Relaxed structures: ZnAl2Se4

In ZnAl2Se4, one Zn atom in 8 was replaced by Cu or Ga. All runs used one cell of 56 atoms, in which the atoms and the lattice relaxed.

ZnAl2Se4 (P-42m), relaxed in r2SCAN+rVV10 (our DFT code):
{"group": "P-42m", "cell": {"a": 5.426, "c": 5.598}, "sites": [["Al", "2f", 0, 0.5, 0.5], ["Se", "4n", 0.266, 0.266, 0.2417], ["Zn", "1a", 0, 0, 0]]}

Cu substituting for Zn in ZnAl2Se4 (P-42m), 1 in 8, spin-polarized, relaxed in r2SCAN (our DFT code):
{"group": "I-4m2", "cell": {"a": 15.366, "c": 11.327}, "sites": [["Al", "8h", 0.1253, 0.3747, 0.25], ["Al", "8h", 0.1257, 0.3743, 0.75], ["Al", "16j", 0.1246, 0.1247, 0.7492], ["Cu", "2a", 0, 0, 0], ["Se", "8i", 0, 0.1288, 0.8771], ["Se", "8i", 0, 0.1328, 0.3792], ["Se", "8i", 0, 0.3672, 0.8776], ["Se", "8i", 0, 0.3676, 0.3778], ["Se", "16j", 0.1174, 0.2496, 0.1224], ["Se", "16j", 0.1179, 0.2501, 0.6215], ["Zn", "2b", 0, 0, 0.5], ["Zn", "4f", 0, 0.5, 0.0009], ["Zn", "8g", 0.2495, 0.2495, 0]]}

Cu substituting for Zn in ZnAl2Se4 (P-42m), 1 in 8, spin-polarized, relaxed in PBEsol (our DFT code):
{"group": "I-4m2", "cell": {"a": 15.248, "c": 11.216}, "sites": [["Al", "8h", 0.1253, 0.3747, 0.25], ["Al", "8h", 0.1258, 0.3742, 0.75], ["Al", "16j", 0.1245, 0.1247, 0.7494], ["Cu", "2a", 0, 0, 0], ["Se", "8i", 0, 0.1303, 0.8806], ["Se", "8i", 0, 0.1348, 0.3822], ["Se", "8i", 0, 0.3652, 0.8806], ["Se", "8i", 0, 0.3655, 0.3809], ["Se", "16j", 0.1154, 0.2496, 0.1194], ["Se", "16j", 0.1158, 0.2501, 0.6184], ["Zn", "2b", 0, 0, 0.5], ["Zn", "4f", 0, 0.5, 0.0011], ["Zn", "8g", 0.2495, 0.2495, 0]]}

Ga substituting for Zn in ZnAl2Se4 (P-42m), 1 in 8, spin-polarized, relaxed in r2SCAN (our DFT code):
{"group": "I-4m2", "cell": {"a": 15.425, "c": 11.367}, "sites": [["Al", "8h", 0.1249, 0.3751, 0.25], ["Al", "8h", 0.125, 0.375, 0.75], ["Al", "16j", 0.1256, 0.1264, 0.7451], ["Ga", "2a", 0, 0, 0], ["Se", "8i", 0, 0.1323, 0.3796], ["Se", "8i", 0, 0.1382, 0.8694], ["Se", "8i", 0, 0.3682, 0.8773], ["Se", "8i", 0, 0.3682, 0.3775], ["Se", "16j", 0.1174, 0.2488, 0.1247], ["Se", "16j", 0.119, 0.2519, 0.6194], ["Zn", "2b", 0, 0, 0.5], ["Zn", "4f", 0, 0.5, 0.5004], ["Zn", "8g", 0.2479, 0.2479, 0]]}

Ga substituting for Zn in ZnAl2Se4 (P-42m), 1 in 8, spin-polarized, relaxed in PBEsol (our DFT code):
{"group": "I-4m2", "cell": {"a": 15.313, "c": 11.246}, "sites": [["Al", "8h", 0.1248, 0.3752, 0.25], ["Al", "8h", 0.125, 0.375, 0.75], ["Al", "16j", 0.1259, 0.1264, 0.7462], ["Ga", "2a", 0, 0, 0], ["Se", "8i", 0, 0.134, 0.3818], ["Se", "8i", 0, 0.1394, 0.8747], ["Se", "8i", 0, 0.3658, 0.8803], ["Se", "8i", 0, 0.3661, 0.3807], ["Se", "16j", 0.1156, 0.2492, 0.1211], ["Se", "16j", 0.1166, 0.2514, 0.617], ["Zn", "2b", 0, 0, 0.5], ["Zn", "4f", 0, 0.5, 0.5006], ["Zn", "8g", 0.2485, 0.2485, 0]]}

Ga substituting for Zn in ZnAl2Se4 (P-42m), 1 in 8, spin-polarized, relaxed in r2SCAN+rVV10 (our DFT code):
{"group": "I-4m2", "cell": {"a": 15.356, "c": 11.281}, "sites": [["Al", "8h", 0.1249, 0.3751, 0.25], ["Al", "8h", 0.1249, 0.3751, 0.75], ["Al", "16j", 0.1256, 0.1264, 0.7453], ["Ga", "2a", 0, 0, 0], ["Se", "8i", 0, 0.133, 0.3806], ["Se", "8i", 0, 0.139, 0.8709], ["Se", "8i", 0, 0.3675, 0.8785], ["Se", "8i", 0, 0.3675, 0.3786], ["Se", "16j", 0.1167, 0.2488, 0.1235], ["Se", "16j", 0.1183, 0.2518, 0.6183], ["Zn", "2b", 0, 0, 0.5], ["Zn", "4f", 0, 0.5, 0.5004], ["Zn", "8g", 0.248, 0.248, 0]]}

Ga substituting for Zn in ZnAl2Se4 (P-42m), 1 in 8, spin-polarized, relaxed in HSE06 (VASP):
{"group": "I-4m2", "cell": {"a": 15.404, "c": 11.442}, "sites": [["Al", "8h", 0.1249, 0.3751, 0.25], ["Al", "8h", 0.125, 0.375, 0.75], ["Al", "16j", 0.1256, 0.1264, 0.7449], ["Ga", "2a", 0, 0, 0], ["Se", "8i", 0, 0.1326, 0.3789], ["Se", "8i", 0, 0.1378, 0.8684], ["Se", "8i", 0, 0.3678, 0.8762], ["Se", "8i", 0, 0.368, 0.3766], ["Se", "16j", 0.1172, 0.2488, 0.1258], ["Se", "16j", 0.1188, 0.2519, 0.6203], ["Zn", "2b", 0, 0, 0.5], ["Zn", "4f", 0, 0.5, 0.5006], ["Zn", "8g", 0.2479, 0.2479, 0]]}
